Relaxed structures: MgF2

In MgF2, a fraction x of the Mg atoms was replaced by Zn. Every composition used one cell of 12 atoms with 4 of these sites, and the atoms and the lattice relaxed.

MgF2 (P42/mnm), relaxed in r2SCAN+D4:
{"group": "P4_2/mnm", "cell": {"a": 4.611, "c": 3.04}, "sites": [["F", "4g", 0.1972, 0.1972, 0.5], ["Mg", "2a", 0, 0, 0]]}

Mg3ZnF8 (Immm), relaxed in r2SCAN:
{"group": "Immm", "cell": {"a": 6.134, "b": 6.561, "c": 6.574}, "sites": [["F", "4g", 0, 0.1964, 0], ["F", "4h", 0, 0.3058, 0.5], ["F", "8m", 0.2448, 0.5, 0.199], ["Mg", "2d", 0, 0.5, 0], ["Mg", "4e", 0.2488, 0, 0], ["Zn", "2c", 0, 0, 0.5]]}

MgZnF4 (I41md), relaxed in r2SCAN:
{"group": "I4_1md", "cell": {"a": 6.594, "c": 6.177}, "sites": [["F", "8b", 0, 0.3018, 0.7551], ["F", "8b", 0, 0.3039, 0.2448], ["Mg", "4a", 0, 0, 0.7488], ["Zn", "4a", 0, 0, 0.2513]]}

MgZnF4 (I41md), relaxed in r2SCAN+D4:
{"group": "I4_1md", "cell": {"a": 6.577, "c": 6.168}, "sites": [["F", "8b", 0, 0.3016, 0.7553], ["F", "8b", 0, 0.3038, 0.2447], ["Mg", "4a", 0, 0, 0.7487], ["Zn", "4a", 0, 0, 0.2514]]}

MgZn3F8 (Immm), relaxed in r2SCAN:
{"group": "Immm", "cell": {"a": 6.216, "b": 6.619, "c": 6.629}, "sites": [["F", "4i", 0, 0, 0.1977], ["F", "4j", 0, 0.5, 0.3002], ["F", "8n", 0.2449, 0.3047, 0], ["Mg", "2d", 0, 0.5, 0], ["Zn", "2c", 0, 0, 0.5], ["Zn", "4e", 0.2487, 0.5, 0.5]]}

ZnF2 (P42/mnm), relaxed in r2SCAN:
{"group": "P4_2/mnm", "cell": {"a": 4.704, "c": 3.127}, "sites": [["F", "4g", 0.1968, 0.1968, 0.5], ["Zn", "2a", 0, 0, 0]]}

ZnF2 (P42/mnm), relaxed in r2SCAN+D4:
{"group": "P4_2/mnm", "cell": {"a": 4.691, "c": 3.123}, "sites": [["F", "4g", 0.197, 0.197, 0.5], ["Zn", "2a", 0, 0, 0]]}
